Trigonal CaLa2TiO6 from first principles

This crystal was modelled from CaLa2HfO6 (R3) by replacing Hf by Ti.

Method
We optimised the atoms and lattice with plane-wave PBEsol in our DFT code, keeping the symmetry. We then ran the hybrid HSE06 (our DFT code) and the hybrid revPBE0+SOC (our DFT code) on the result.

Computing times, on virtual CPUs of a shared AMD EPYC server
Method | k-points | One run
PBEsol (our DFT code) | 6×6×6 | 39 s on 1 CPU
r2SCAN (our DFT code) | 6×6×6 | 33 s on 1 CPU
revPBE0+SOC (our DFT code) | 3×3×3 | 1.9 min on 2 CPUs
HSE06 (our DFT code) | 3×3×3 | 28 s on 1 CPU
HSE06+BSE (VASP) | 5×5×5 | not given
One run is the wall time to compute the 10-atom cell from scratch, at fixed geometry with those k-points, plus any analysis of its bands, orbitals and charges, which differs between methods. The time of a method with +BSE in its name includes its semilocal bands and screening, but not the run whose gap it borrows.

A static permittivity above about 25 can be sensitive to the pseudopotential for Ti. Programs then differ by 10 to 40%, and two that agree can share an error. revPBE0 is a global hybrid on revPBE. revPBE0 typically makes a semiconductor's gap 0.6 eV too wide.

Structure
{"space_group": "R3 (No. 146, hexagonal axes)", "abc_angstrom": [5.783, 5.783, 13.936], "angles": [90, 90, 120], "sites": [["O", "9b", 0.2917, 0.3782, 0.0719], ["O", "9b", 0.018, 0.4163, 0.2324], ["Ca", "3a", 0, 0, 0.9986], ["La", "3a", 0, 0, 0.7582], ["La", "3a", 0, 0, 0.2642], ["Ti", "3a", 0, 0, 0.4967]]}

Ca has 6 O at 2.23 to 2.30 Å; La has 6 O at 2.33 to 2.69 Å; Ti has 6 O at 1.93 to 2.02 Å.

Stability
At 0 K, PBEsol finds no imaginary vibration at the zone centre. r2SCAN in our DFT code relaxes the crystal into a higher symmetry, or very nearly so.

Properties
Property | Method and value
Band gap (eV) | PBEsol gives 3.50, HSE06 gives 5.20, revPBE0+SOC gives 5.99
Formation energy (eV/atom) | PBEsol gives −3.342
Volume per atom (Å³) | PBEsol gives 13.46
Mean static permittivity | PBEsol gives 32.6
Bulk modulus (GPa) | PBEsol gives 111
Long-wavelength refractive index | PBEsol gives 2.26

In PBEsol the gap is indirect; the valence edge is mainly O p; the conduction edge is mainly Ti d. LDA in the program GPAW has no result, as it didn't converge within the allowed steps.